Relaxed structures: Ge11Si

One point defect at a time was put into Ge11Si: Ge vacancy (site 3 of 11); Ge vacancy (site 7 of 11); Ge vacancy (site 11 of 11). The perfect cell has 24 atoms. Its lattice was held, and the atoms relaxed.

Ge11Si (P1), relaxed in PBE (GPAW):
24
Lattice="-2.3343 4.0662 6.6237 2.3343 4.0662 -6.6237 -10.5323 2.0331 -0.0099" pbc="T T T"
Ge 1.13 2.034 -3.289
Ge -2.304 4.066 -3.299
Ge -5.859 6.099 -3.326
Ge 1.13 6.1 -3.289
Ge -7.033 4.066 -2.487
Si -0.003 4.067 -2.481
Ge -3.503 6.099 -2.491
Ge -7.033 8.133 -2.487
Ge -3.511 2.033 -0.008
Ge -7.015 4.066 -0.002
Ge -0.006 4.066 -0.037
Ge -3.511 6.099 -0.008
Ge -7.015 8.132 -0.002
Ge -8.197 2.033 0.81
Ge -1.17 2.033 0.828
Ge -4.67 4.066 0.834
Ge -8.197 6.099 0.81
Ge -1.17 6.1 0.828
Ge -4.67 8.132 0.834
Ge -4.639 4.066 3.324
Ge -8.194 6.099 3.297
Si -2.338 4.067 4.142
Ge -5.838 6.099 4.133
Ge -2.34 4.066 6.587

Ge11Si (P1), relaxed in optB88-vdW (CP2K):
24
Lattice="-2.3416 4.0773 6.6429 2.3416 4.0773 -6.6429 -10.5633 2.0386 -0.0092" pbc="T T T"
Ge 1.131 2.039 -3.296
Ge -2.306 4.077 -3.306
Ge -5.877 6.116 -3.337
Ge 1.131 6.117 -3.296
Ge -7.054 4.077 -2.492
Si -0.003 4.078 -2.489
Ge -3.513 6.115 -2.498
Ge -7.054 8.155 -2.492
Ge -3.522 2.038 -0.008
Ge -7.035 4.077 0
Ge -0.007 4.077 -0.041
Ge -3.522 6.116 -0.008
Ge -7.035 8.154 0
Ge -8.222 2.039 0.812
Ge -1.174 2.039 0.829
Ge -4.683 4.077 0.839
Ge -8.222 6.116 0.812
Ge -1.174 6.116 0.829
Ge -4.683 8.155 0.839
Ge -4.648 4.077 3.337
Ge -8.219 6.116 3.306
Ge -5.854 6.115 4.144
Si -2.345 4.078 4.154
Ge -2.348 4.077 6.601

A neutral Ge vacancy (site 3 of 11) in Ge11Si (P1), 24-atom cell, relaxed in PBE (GPAW):
23
Lattice="-2.3343 4.0662 6.6237 2.3343 4.0662 -6.6237 -10.5323 2.0331 -0.0099" pbc="T T T"
Ge -5.817 6.08 -5.816
Ge -9.336 4.068 -3.332
Ge -2.352 4.057 -3.324
Ge -5.93 6.192 -3.334
Ge -6.965 4.083 -2.504
Ge -3.531 6.123 -2.488
Si -0.059 3.929 -2.443
Ge -7.054 8.138 -0.158
Ge -10.495 2.063 -0.019
Ge -7.008 4.068 -0.012
Ge -10.51 6.064 -0.019
Ge -3.502 6.1 -0.003
Ge -3.401 2.026 0.08
Ge -4.65 4.056 0.832
Ge -8.151 6.128 0.807
Ge -1.137 6.104 0.788
Ge -4.693 8.141 0.778
Ge -1.064 2.026 1.094
Ge -4.584 4.049 3.33
Ge -8.236 6.044 3.303
Ge -9.751 4.107 3.929
Si -2.295 4.149 4.185
Ge -5.83 6.06 4.184

A neutral Ge vacancy (site 3 of 11) in Ge11Si (P1), 24-atom cell, relaxed in optB88-vdW (CP2K):
23
Lattice="-2.3416 4.0773 6.6429 2.3416 4.0773 -6.6429 -10.5633 2.0386 -0.0092" pbc="T T T"
Ge -5.849 6.1 -5.825
Ge -2.347 4.079 -3.334
Ge -5.964 6.217 -3.336
Si -0.029 3.986 -2.473
Ge -6.992 4.096 -2.511
Ge -3.545 6.147 -2.496
Ge -7.084 8.162 -0.136
Ge -10.533 2.073 -0.041
Ge -7.037 4.08 -0.008
Ge -10.549 6.079 -0.031
Ge -3.506 6.115 -0.003
Ge -3.415 2.035 0.078
Ge -4.67 4.069 0.831
Ge -8.186 6.144 0.818
Ge -1.13 6.124 0.794
Ge -4.704 8.163 0.776
Ge -1.079 2.031 1.12
Ge -4.57 4.046 3.337
Ge -8.259 6.058 3.325
Ge -11.722 8.15 3.309
Ge -9.823 4.128 3.955
Si -2.253 4.09 4.166
Ge -5.822 6.07 4.194

A neutral Ge vacancy (site 7 of 11) in Ge11Si (P1), 24-atom cell, relaxed in PBE (GPAW):
23
Lattice="-2.3343 4.0662 6.6237 2.3343 4.0662 -6.6237 -10.5323 2.0331 -0.0099" pbc="T T T"
Ge -8.184 6.093 -6.626
Ge -5.822 6.088 -5.686
Ge -2.406 4.134 -3.283
Ge 1.158 6.072 -3.295
Ge -5.563 6.053 -3.156
Ge -7.011 4.096 -2.492
Si -0.06 4.088 -2.49
Ge -6.965 8.058 -2.477
Ge -3.58 6.105 -0.276
Ge -3.546 2.019 0.018
Ge -7.045 4.038 0.004
Ge -0.011 4.069 -0.039
Ge -7.036 8.143 0.005
Ge -1.252 6.099 0.746
Ge -1.179 2.033 0.821
Ge -4.679 4.096 0.804
Ge -8.195 6.095 0.822
Ge -4.691 8.099 0.829
Ge -4.617 4.117 3.316
Ge -8.234 6.082 3.316
Ge -1.241 6.133 3.28
Si -2.292 4.064 4.161
Ge -5.868 6.114 4.154

A neutral Ge vacancy (site 7 of 11) in Ge11Si (P1), 24-atom cell, relaxed in optB88-vdW (CP2K):
23
Lattice="-2.3416 4.0773 6.6429 2.3416 4.0773 -6.6429 -10.5633 2.0386 -0.0092" pbc="T T T"
Ge -8.209 6.11 -6.647
Ge -5.832 6.104 -5.718
Ge 1.158 6.084 -3.303
Ge -2.443 4.228 -3.246
Ge -5.588 6.076 -3.179
Ge -7.042 4.104 -2.507
Si -0.07 4.103 -2.492
Ge -6.985 8.089 -2.478
Ge -3.575 6.12 -0.339
Ge -3.57 2.019 0.012
Ge -7.048 4.05 -0.001
Ge 0 4.078 -0.041
Ge -7.031 8.164 0.01
Ge -1.255 6.11 0.742
Ge -1.19 2.039 0.822
Ge -4.675 4.113 0.814
Ge -8.211 6.109 0.829
Ge -4.684 8.108 0.858
Ge -8.241 6.102 3.331
Ge -1.279 6.147 3.285
Ge -4.665 4.059 3.357
Si -2.312 4.063 4.175
Ge -5.858 6.138 4.162

A neutral Ge vacancy (site 11 of 11) in Ge11Si (P1), 24-atom cell, relaxed in PBE (GPAW):
23
Lattice="-2.3343 4.0662 6.6237 2.3343 4.0662 -6.6237 -10.5323 2.0331 -0.0099" pbc="T T T"
Ge -5.87 6.073 -5.795
Ge -2.333 4.103 -3.338
Ge -5.989 6.231 -3.28
Ge -9.19 8.096 -3.198
Ge -7.034 4.087 -2.477
Si 0.026 4.079 -2.485
Ge -3.575 6.122 -2.499
Ge -7.073 8.135 -0.223
Ge -3.501 2.022 0.028
Ge -7.042 4.048 0.012
Ge -0.021 4.043 -0.035
Ge -3.513 6.101 -0.008
Ge -4.676 4.065 0.833
Ge -8.196 6.116 0.792
Ge -1.164 6.095 0.833
Ge -4.743 8.127 0.772
Ge -1.133 2.018 0.903
Ge -4.607 4.032 3.325
Ge -8.193 6.103 3.306
Ge -1.217 6.083 3.346
Ge -5.803 6.092 4.143
Si -2.272 4.015 4.154
Ge -2.339 4.068 6.591

A neutral Ge vacancy (site 11 of 11) in Ge11Si (P1), 24-atom cell, relaxed in optB88-vdW (CP2K):
23
Lattice="-2.3416 4.0773 6.6429 2.3416 4.0773 -6.6429 -10.5633 2.0386 -0.0092" pbc="T T T"
Ge -5.869 6.082 -5.797
Ge -2.356 4.111 -3.356
Ge 1.134 2.026 -3.28
Ge -6.031 6.311 -3.26
Ge -9.25 8.125 -3.216
Ge -7.03 4.101 -2.487
Si 0.016 4.082 -2.493
Ge -3.591 6.14 -2.505
Ge -7.083 8.157 -0.285
Ge -3.512 2.029 0.029
Ge -7.072 4.059 0.009
Ge -0.007 4.058 -0.039
Ge -3.512 6.113 -0.008
Ge -4.694 4.078 0.838
Ge -8.206 6.141 0.805
Ge -1.16 6.112 0.839
Ge -4.756 8.144 0.764
Ge -1.127 2.026 0.894
Ge -4.614 4.039 3.338
Ge -8.255 6.048 3.346
Si -2.278 4.042 4.174
Ge -5.83 6.1 4.156
Ge -12.891 6.118 6.604
